Crystal record: K2TeBr3I3 (R3m)

The starting structure is that of Cs2PtI6 (Fm-3m), with Pt replaced by Te and half of the I replaced by Br and Cs replaced by K in one ordered arrangement.

How was it computed?
VASP relaxed the cell in PBEsol, with PBE PAW potentials (K_sv, Br, Te, I), a 450 eV cutoff, Gaussian smearing of 0.1 eV. That geometry also served for the hybrid HSE06@PBE (GPAW). A copy was also relaxed with the machine-learned potential PET-OMat-S.

Computing times, on virtual CPUs of a shared server
Method | k-points | One run
PBEsol (VASP) | 5×5×5 | not given
rSCAN (VASP) | 5×5×5 | not given
HSE06@PBE (GPAW) | 3×3×3 | 3.7 min on 4 CPUs
PET-OMat-S | n/a | under 1 s on 1 CPU
One run is the wall time to compute the 9-atom cell from scratch, at fixed geometry with those k-points, plus any analysis of its bands, orbitals and charges, which differs between methods.

A machine-learned potential finds that this structure, once disturbed, distorts and gains at least 23 meV per atom. The HSE06@PBE k-mesh misses a band edge, which was reached by a step of 0.25 eV along the PBEsol bands. Spin-orbit coupling is left out of the properties listed below, though the crystal holds I and Te. The formation energy's elemental references include the Br2 molecule and the I2 molecule.

What does the calculation predict?
Property | Method and value
Band gap (eV) | PBEsol gives 1.46, HSE06@PBE gives 2.06
Formation energy (eV/atom) | PBEsol gives −1.033, PET-OMat-S gives −1.006
Volume per atom (Å³) | PBEsol gives 38.47, PET-OMat-S gives 42.75

In PBEsol the gap is indirect; the valence edge is mainly I p and Br p.

What is known of its stability?
At 0 K, PET-OMat-S finds it unstable, with imaginary vibration at the zone centre (down to 35i cm⁻¹).

Where are the atoms?
The crystal is trigonal (R3m). Its primitive cell in fractional coordinates:
a, b, c = 7.845, 7.845, 7.845 Å; α, β, γ = 60.62°, 60.62°, 60.62°
K 0.2489 0.2489 0.2489
K 0.7711 0.7711 0.7711
Br 0.2345 0.7502 0.7502
Br 0.7502 0.2345 0.7502
Br 0.7502 0.7502 0.2345
Te 0.9949 0.9949 0.9949
I 0.2547 0.7408 0.2547
I 0.2547 0.2547 0.7408
I 0.7408 0.2547 0.2547